Relaxed structures: SnSb4Te7

In SnSb4Te7, every Sb atom was replaced by Sc or In. Each began in the structure of SnSb4Te7, and the atoms and the lattice relaxed within its symmetry.

SnSb4Te7 (P-3m1), relaxed in LDA (CP2K):
{"group": "P-3m1", "cell": {"a": 4.302, "c": 23.323}, "sites": [["Sb", "2d", "1/3", "2/3", 0.1632], ["Sb", "2d", "1/3", "2/3", 0.417], ["Sn", "1a", 0, 0, 0], ["Te", "1b", 0, 0, 0.5], ["Te", "2c", 0, 0, 0.2351], ["Te", "2d", "1/3", "2/3", 0.6554], ["Te", "2d", "1/3", "2/3", 0.9208]]}

SnSc4Te7 (P-3m1), relaxed in rVV10 (our DFT code):
{"group": "P-3m1", "cell": {"a": 4.226, "c": 24.232}, "sites": [["Sc", "2d", "1/3", "2/3", 0.1626], ["Sc", "2d", "1/3", "2/3", 0.4213], ["Sn", "1a", 0, 0, 0], ["Te", "1b", 0, 0, 0.5], ["Te", "2c", 0, 0, 0.2248], ["Te", "2d", "1/3", "2/3", 0.6412], ["Te", "2d", "1/3", "2/3", 0.9156]]}

SnIn4Te7 (P-3m1), relaxed in rVV10 (our DFT code):
{"group": "P-3m1", "cell": {"a": 4.409, "c": 23.218}, "sites": [["In", "2d", "1/3", "2/3", 0.169], ["In", "2d", "1/3", "2/3", 0.4158], ["Sn", "1a", 0, 0, 0], ["Te", "1b", 0, 0, 0.5], ["Te", "2c", 0, 0, 0.2333], ["Te", "2d", "1/3", "2/3", 0.6499], ["Te", "2d", "1/3", "2/3", 0.9179]]}

SnIn4Te7 (P-3m1), relaxed in LDA (CP2K):
{"group": "P-3m1", "cell": {"a": 4.268, "c": 22.562}, "sites": [["In", "2d", "1/3", "2/3", 0.1677], ["In", "2d", "1/3", "2/3", 0.4165], ["Sn", "1a", 0, 0, 0], ["Te", "1b", 0, 0, 0.5], ["Te", "2c", 0, 0, 0.2328], ["Te", "2d", "1/3", "2/3", 0.6499], ["Te", "2d", "1/3", "2/3", 0.9188]]}

SnIn4Te7 (P-3m1), held on the lattice of SnSb4Te7, relaxed in rVV10 (our DFT code):
{"group": "P-3m1", "cell": {"a": 4.423, "c": 24.088}, "sites": [["In", "2d", "1/3", "2/3", 0.1664], ["In", "2d", "1/3", "2/3", 0.4169], ["Sn", "1a", 0, 0, 0], ["Te", "1b", 0, 0, 0.5], ["Te", "2c", 0, 0, 0.2282], ["Te", "2d", "1/3", "2/3", 0.6464], ["Te", "2d", "1/3", "2/3", 0.9204]]}
